Cubic MgLa4Ni from first principles

The starting structure is Materials Project mp-1211561.

Method
VASP relaxed the atoms and the lattice in PBE, with PBE PAW potentials (Mg, Ni_pv, La), a 520 eV cutoff, Gaussian smearing of 0.1 eV and 3×3×3 k-points along the computed cell's own vectors. The spins are collinear and spin–orbit coupling is left out, so no moment has an orbital part. An atom's moment is the part within a sphere round it, so the atoms' moments needn't add up to the cell's.

Computing times, on virtual CPUs of a shared server
Method | k-points | Work | Runs | Total CPU time
PBE (VASP) | 3×3×3 | 1 cell of 24 atoms, relaxed | 4 | 5.7 h
A total includes any relaxation, mostly from another method's geometry, and further runs for band edges, spin states, other properties or references, whose cells and meshes can differ.

The PBE formation energy is against the pure elements, each relaxed by the same method, and has no fitted corrections. In a test on known compounds, such values lay typically 0.05 eV per atom from measured enthalpies, and over 0.18 in one case of ten. It doesn't show whether the crystal is stable against other compounds.

Results
Property | Method and value
Net spin moment of the 24-atom cell | PBE gives 0.00 μB
Formation energy | PBE gives −0.172 eV/atom
Volume | PBE gives 30.37 Å³ per atom

In PBE the state given has no atom with a moment of 0.1 μB or more, and no gap or one of under 0.1 eV. Its spins started with sizes of 1.5 μB on Ni. The crystal was first relaxed from a start with parallel spins, and two other patterns of signs were then tried at that geometry. Both ended with much the same moments as the first. An order that wasn't tried may lie lower. The relaxation kept the symmetry of the atoms and their starting spins. Any distortions of under 0.02 Å were then averaged out.

Structure
The crystal is cubic (F-43m). Its 24-atom cell in POSCAR format:
MgLa4Ni
1.0
0 7.1428 7.1428
7.1428 0 7.1428
7.1428 7.1428 0
Mg Ni La
4 4 16
Direct
0.0785 0.0785 0.7645
0.0785 0.7645 0.0785
0.0785 0.0785 0.0785
0.7645 0.0785 0.0785
0.6423 0.6423 0.0732
0.6423 0.0732 0.6423
0.6423 0.6423 0.6423
0.0732 0.6423 0.6423
0.8453 0.8453 0.4642
0.8453 0.4642 0.8453
0.8453 0.8453 0.8453
0.4642 0.8453 0.8453
0.3101 0.6899 0.3101
0.6899 0.3101 0.6899
0.6899 0.6899 0.3101
0.3101 0.3101 0.6899
0.6899 0.3101 0.3101
0.3101 0.6899 0.6899
0.4374 0.0626 0.4374
0.0626 0.4374 0.0626
0.0626 0.0626 0.4374
0.4374 0.4374 0.0626
0.0626 0.4374 0.4374
0.4374 0.0626 0.0626

Spin moments in μB, in the same order of atoms:
PBE: 0.00 0.00 0.00 0.00 0.00 0.00 0.00 0.00 0.00 0.00 0.00 0.00 0.00 0.00 0.00 0.00 0.00 0.00 0.00 0.00 0.00 0.00 0.00 0.00